Relaxed structures: BaZn2Sb2

In BaZn2Sb2, a fraction x of the Zn atoms was replaced by Mg. Every composition used one cell of 15 atoms with 6 of these sites, and the atoms and the lattice relaxed.

BaZn2Sb2 (P-3m1), relaxed in PBEsol (VASP):
{"group": "P-3m1", "cell": {"a": 4.542, "c": 7.866}, "sites": [["Ba", "1a", 0, 0, 0], ["Sb", "2d", "1/3", "2/3", 0.2815], ["Zn", "2d", "1/3", "2/3", 0.6346]]}

Ba3MgZn5Sb6 (P31m), relaxed in PBEsol (VASP):
{"group": "P31m", "cell": {"a": 7.93, "c": 7.901}, "sites": [["Ba", "3c", 0, 0.6632, 0.9986], ["Mg", "1a", 0, 0, 0.3809], ["Sb", "1a", 0, 0, 0.7359], ["Sb", "2b", "1/3", "2/3", 0.7148], ["Sb", "3c", 0, 0.3412, 0.2791], ["Zn", "2b", "1/3", "2/3", 0.3626], ["Zn", "3c", 0, 0.3312, 0.6318]]}

Ba3Mg4Zn2Sb6 (P31m), relaxed in PBEsol (VASP):
{"group": "P31m", "cell": {"a": 8.109, "c": 8.018}, "sites": [["Ba", "3c", 0, 0.6668, 0.0015], ["Mg", "1a", 0, 0, 0.3765], ["Mg", "3c", 0, 0.3347, 0.6236], ["Sb", "1a", 0, 0, 0.7359], ["Sb", "2b", "1/3", "2/3", 0.7279], ["Sb", "3c", 0, 0.343, 0.2691], ["Zn", "2b", "1/3", "2/3", 0.3747]]}

Ba3Mg5ZnSb6 (P31m), relaxed in PBEsol (VASP):
{"group": "P31m", "cell": {"a": 8.178, "c": 8.039}, "sites": [["Ba", "3c", 0, 0.3332, 0.9994], ["Mg", "2b", "1/3", "2/3", 0.6242], ["Mg", "3c", 0, 0.668, 0.3759], ["Sb", "1a", 0, 0, 0.2729], ["Sb", "2b", "1/3", "2/3", 0.2643], ["Sb", "3c", 0, 0.6765, 0.7329], ["Zn", "1a", 0, 0, 0.6258]]}

BaMg2Sb2 (P-3m1), relaxed in r2SCAN (VASP):
{"group": "P-3m1", "cell": {"a": 4.789, "c": 8.194}, "sites": [["Ba", "1a", 0, 0, 0], ["Mg", "2d", "1/3", "2/3", 0.6231], ["Sb", "2d", "1/3", "2/3", 0.2693]]}
